Computed properties of LiTaSe2 (P-6m2)

This crystal was modelled from NaTaSe2 (P-6m2) by replacing Na by Li.

How was it computed?
We optimised the atoms and lattice with plane-wave r2SCAN in VASP, keeping the symmetry. We then ran the hybrid HSE06 (VASP) and RPA@r2SCAN (VASP) on the result. For comparison we relaxed it with PBEsol (Quantum ESPRESSO).

Computing times, on virtual CPUs of a shared Intel Xeon server
Method | k-points | One run
r2SCAN (VASP) | 9×9×4 | not given
PBEsol (Quantum ESPRESSO) | 9×9×4 | 92 s on 1 CPU
SCAN (VASP) | 9×9×4 | not given
SCAN+rVV10 (VASP) | 9×9×4 | not given
r2SCANh (VASP) | 5×5×2 | not given
HSE06 (VASP) | 5×5×2 | not given
RPA@r2SCAN (VASP) | n/a | not given
One run is the wall time to compute the 4-atom cell from scratch, at fixed geometry with those k-points, plus any analysis of its bands, orbitals and charges, which differs between methods. Semilocal runs correct the energies, forces and stresses of HSE06 (VASP) for a coarse k-mesh, and a single run's time leaves them out. The RPA's time for a cell covers about twenty starts of its program, on the primitive cell and several k-meshes, which count as one run.

The RPA's numerical error is about 5 meV per atom in a crystal with a clear gap and 15 in one without, or at times three times that, so it doesn't resolve smaller differences. The HSE06 k-mesh is coarse, which can put its gap about 0.05 eV off.

Where are the atoms?
The crystal is hexagonal (P-6m2). Its primitive cell in POSCAR format:
LiTaSe2
1.0
3.4802 0 0
-1.7401 3.0139 0
0 0 7.1014
Li Se Ta
1 2 1
Direct
0 0 0
0.6667 0.3333 0.264
0.6667 0.3333 0.736
0.3333 0.6667 0.5

Li has 6 Se at 2.75 Å; Ta has 6 Se at 2.62 Å.

What does the calculation predict?
Property | Method and value
Band gap (eV) | r2SCAN gives 0.70, HSE06 gives 0.95, PBEsol gives 0.52
Formation energy (eV/atom) | r2SCAN gives −1.068, PBEsol gives −0.971, RPA@r2SCAN gives −1.076
Volume per atom (Å³) | r2SCAN gives 18.62, PBEsol gives 18.11
Mean static permittivity | PBEsol gives 19.3
Harmonic-mean electron mass (m_e) | r2SCAN gives 0.580, HSE06 gives 0.533, PBEsol gives 0.533
Harmonic-mean hole mass (m_e) | r2SCAN gives 0.82, HSE06 gives 0.74, PBEsol gives 0.90
Mean electronic permittivity | PBEsol gives 12.11
Highest TO phonon at Γ (cm⁻¹) | PBEsol gives 266

In r2SCAN the gap is indirect; the valence edge is mainly Ta d; the conduction edge is mainly Ta d.

What is known of its stability?
At 0 K, PBEsol finds almost no stiffness against one strain.